Relaxed structures: Zn2SSe

The amount of Al in Zn2SSe was varied, by putting it in place of one Zn atom (site 3 of 6) in cells of 36 and 12 atoms. In each cell the atoms and the lattice relaxed.

Zn2SSe (P3m1), relaxed in r2SCAN (VASP):
{"group": "P3m1", "cell": {"a": 3.906, "c": 19.184}, "sites": [["S", "1a", 0, 0, 0.121], ["S", "1a", 0, 0, 0.6279], ["S", "1b", "1/3", "2/3", 0.9607], ["Se", "1b", "1/3", "2/3", 0.2866], ["Se", "1c", "2/3", "1/3", 0.4599], ["Se", "1c", "2/3", "1/3", 0.7933], ["Zn", "1a", 0, 0, 0.5062], ["Zn", "1a", 0, 0, 0.9988], ["Zn", "1b", "1/3", "2/3", 0.1586], ["Zn", "1b", "1/3", "2/3", 0.8393], ["Zn", "1c", "2/3", "1/3", 0.3324], ["Zn", "1c", "2/3", "1/3", 0.6654]]}

Zn2SSe (P3m1), relaxed in PBEsol+D3(BJ) (Quantum ESPRESSO):
{"group": "P3m1", "cell": {"a": 3.842, "c": 18.879}, "sites": [["S", "1a", 0, 0, 0.1211], ["S", "1a", 0, 0, 0.6281], ["S", "1b", "1/3", "2/3", 0.961], ["Se", "1b", "1/3", "2/3", 0.2863], ["Se", "1c", "2/3", "1/3", 0.4597], ["Se", "1c", "2/3", "1/3", 0.7931], ["Zn", "1a", 0, 0, 0.5064], ["Zn", "1a", 0, 0, 0.9987], ["Zn", "1b", "1/3", "2/3", 0.1584], ["Zn", "1b", "1/3", "2/3", 0.8396], ["Zn", "1c", "2/3", "1/3", 0.3325], ["Zn", "1c", "2/3", "1/3", 0.6653]]}

Zn2SSe (P3m1), relaxed in vdW-DF-cx (SIESTA):
{"group": "P3m1", "cell": {"a": 3.942, "c": 19.354}, "sites": [["S", "1a", 0, 0, 0.1211], ["S", "1a", 0, 0, 0.628], ["S", "1b", "1/3", "2/3", 0.9612], ["Se", "1b", "1/3", "2/3", 0.2861], ["Se", "1c", "2/3", "1/3", 0.4596], ["Se", "1c", "2/3", "1/3", 0.7934], ["Zn", "1a", 0, 0, 0.5062], ["Zn", "1a", 0, 0, 0.9989], ["Zn", "1b", "1/3", "2/3", 0.1582], ["Zn", "1b", "1/3", "2/3", 0.8397], ["Zn", "1c", "2/3", "1/3", 0.3322], ["Zn", "1c", "2/3", "1/3", 0.6654]]}

Al substituting for Zn (site 3 of 6) in Zn2SSe (P3m1), 5.56% Al, relaxed in r2SCAN (VASP):
{"group": "P31m", "cell": {"a": 6.812, "c": 19.211}, "sites": [["Al", "1a", 0, 0, 0.6645], ["S", "3c", 0, 0.3229, 0.6284], ["S", "3c", 0, 0.3333, 0.1214], ["S", "3c", 0, 0.668, 0.9611], ["Se", "1a", 0, 0, 0.4582], ["Se", "1a", 0, 0, 0.7912], ["Se", "2b", "1/3", "2/3", 0.4609], ["Se", "2b", "1/3", "2/3", 0.7942], ["Se", "3c", 0, 0.6658, 0.2867], ["Zn", "1a", 0, 0, 0.3297], ["Zn", "2b", "1/3", "2/3", 0.3316], ["Zn", "2b", "1/3", "2/3", 0.6665], ["Zn", "3c", 0, 0.3305, 0.5042], ["Zn", "3c", 0, 0.3341, 0.9995], ["Zn", "3c", 0, 0.6634, 0.8406], ["Zn", "3c", 0, 0.6664, 0.158]]}

Al substituting for Zn (site 3 of 6) in Zn2SSe (P3m1), 5.56% Al, relaxed in PBEsol (VASP):
{"group": "P31m", "cell": {"a": 6.775, "c": 19.124}, "sites": [["Al", "1a", 0, 0, 0.6644], ["S", "3c", 0, 0.3261, 0.6283], ["S", "3c", 0, 0.3332, 0.1214], ["S", "3c", 0, 0.6677, 0.9612], ["Se", "1a", 0, 0, 0.4581], ["Se", "1a", 0, 0, 0.7919], ["Se", "2b", "1/3", "2/3", 0.4608], ["Se", "2b", "1/3", "2/3", 0.7939], ["Se", "3c", 0, 0.6655, 0.2866], ["Zn", "1a", 0, 0, 0.3296], ["Zn", "2b", "1/3", "2/3", 0.332], ["Zn", "2b", "1/3", "2/3", 0.6663], ["Zn", "3c", 0, 0.3306, 0.5044], ["Zn", "3c", 0, 0.334, 0.9994], ["Zn", "3c", 0, 0.6635, 0.8407], ["Zn", "3c", 0, 0.6662, 0.158]]}

Al substituting for Zn (site 3 of 6) in Zn2SSe (P3m1), 5.56% Al, relaxed in vdW-DF-cx (SIESTA):
{"group": "P31m", "cell": {"a": 6.874, "c": 19.406}, "sites": [["Al", "1a", 0, 0, 0.6644], ["S", "3c", 0, 0.3256, 0.6286], ["S", "3c", 0, 0.3333, 0.1213], ["S", "3c", 0, 0.6676, 0.9615], ["Se", "1a", 0, 0, 0.4581], ["Se", "1a", 0, 0, 0.7913], ["Se", "2b", "1/3", "2/3", 0.4608], ["Se", "2b", "1/3", "2/3", 0.794], ["Se", "3c", 0, 0.6653, 0.2863], ["Zn", "1a", 0, 0, 0.3294], ["Zn", "2b", "1/3", "2/3", 0.3319], ["Zn", "2b", "1/3", "2/3", 0.6664], ["Zn", "3c", 0, 0.3309, 0.5045], ["Zn", "3c", 0, 0.3333, 0.9994], ["Zn", "3c", 0, 0.6642, 0.8409], ["Zn", "3c", 0, 0.6666, 0.1576]]}

Al substituting for Zn (site 3 of 6) in Zn2SSe (P3m1), 16.7% Al, relaxed in r2SCAN (VASP):
12
Lattice="-1.9857 3.4394 0 -1.9857 -3.4394 0 0 0 18.8508" pbc="T T T"
S 0 0 2.298
Zn -1.986 -1.146 2.97
Se -1.986 -1.146 5.444
Zn -1.986 1.146 6.269
Se -1.986 1.146 8.748
Zn 0 0 9.552
S 0 0 11.932
Al -1.986 1.146 12.448
Se -1.986 1.146 14.9
Zn -1.986 -1.146 15.78
S -1.986 -1.146 18.095
Zn 0 0 18.805

Al substituting for Zn (site 3 of 6) in Zn2SSe (P3m1), 16.7% Al, relaxed in PBEsol (VASP):
12
Lattice="-1.9791 3.4279 0 -1.9791 -3.4279 0 0 0 18.7407" pbc="T T T"
S 0 0 2.29
Zn -1.979 -1.143 2.946
Se -1.979 -1.143 5.41
Zn -1.979 1.143 6.224
Se -1.979 1.143 8.695
Zn 0 0 9.486
S 0 0 11.853
Al -1.979 1.143 12.378
Se -1.979 1.143 14.828
Zn -1.979 -1.143 15.695
S -1.979 -1.143 18
Zn 0 0 18.695

Al substituting for Zn (site 3 of 6) in Zn2SSe (P3m1), 16.7% Al, relaxed in PBEsol+D3(BJ) (Quantum ESPRESSO):
12
Lattice="-1.9579 3.3913 0 -1.9579 -3.3913 0 0 0 18.4747" pbc="T T T"
S 0 0 2.26
Zn -1.958 -1.13 2.903
Se -1.958 -1.13 5.338
Zn -1.958 1.13 6.146
Se -1.958 1.13 8.583
Zn 0 0 9.364
S 0 0 11.697
Al -1.958 1.13 12.182
Se -1.958 1.13 14.61
Zn -1.958 -1.13 15.457
S -1.958 -1.13 17.743
Zn 0 0 18.419

Al substituting for Zn (site 3 of 6) in Zn2SSe (P3m1), 16.7% Al, relaxed in vdW-DF-cx (SIESTA):
12
Lattice="-2.0081 3.4781 0 -2.0081 -3.4781 0 0 0 18.9807" pbc="T T T"
S 0 0 2.323
Zn -2.008 -1.159 2.981
Se -2.008 -1.159 5.48
Zn -2.008 1.159 6.306
Se -2.008 1.159 8.812
Zn 0 0 9.624
S 0 0 12.024
Al -2.008 1.159 12.508
Se -2.008 1.159 14.996
Zn -2.008 -1.159 15.895
S -2.008 -1.159 18.234
Zn 0 0 18.937
